Crystal record: ScGaAl2O6 (Pm)

This crystal was derived from GaAlO3 (Cm; itself made from Ga2O3 by substitution) by making a 2 + 2 superlattice of Ga and In (100) planes (on the ordered crystal's own axes), then replacing In by Sc.

Structure relaxed by PBEsol in the program VASP. Relaxed separately: the machine-learned potential SevenNet-0.

Computing times, on virtual CPUs of a shared server
Method | k-points | One run
PBEsol (VASP) | 7×4×2 | 8.1 min on 1 CPU
SevenNet-0 | n/a | under 1 s on 1 CPU
One run is the wall time to compute the 20-atom cell from scratch, at fixed geometry with those k-points, plus any analysis of its bands, orbitals and charges, which differs between methods.

Method | Band gap (eV) | Formation energy (eV/atom) | Volume per atom (Å³) | Harmonic-mean electron mass (m_e)
PBEsol | 3.41 | −2.876 | 10.38 | 0.408
SevenNet-0 | n/a | −2.815 | 10.78 | n/a

In PBEsol the valence edge is mainly O p; the conduction edge is mainly Ga s and O s.

At 0 K, SevenNet-0 finds it unstable, with imaginary vibration at the zone centre (down to 47i cm⁻¹).

The crystal is monoclinic (Pm). Its primitive cell in POSCAR format:
ScGaAl2O6
1.0
0 -3.0242 0
-6.0409 0 0.0119
-2.9729 0 -11.3602
O Al Sc Ga
12 4 2 2
Direct
0.5 0.2511 0.9915
0 0.7619 0.4814
0 0.2407 0.508
0.5 0.7505 0.0178
0.5 0.9023 0.6782
0 0.3984 0.1645
0 0.6179 0.8416
0.5 0.1422 0.3244
0 0.0351 0.8432
0.5 0.5286 0.3223
0.5 0.4194 0.6722
0 0.9281 0.1853
0.5 0.8397 0.851
0 0.3364 0.3394
0.5 0.1987 0.5942
0 0.7084 0.101
0 0.6593 0.6553
0.5 0.8051 0.3744
0.5 0.181 0.1551
0 0.2952 0.8992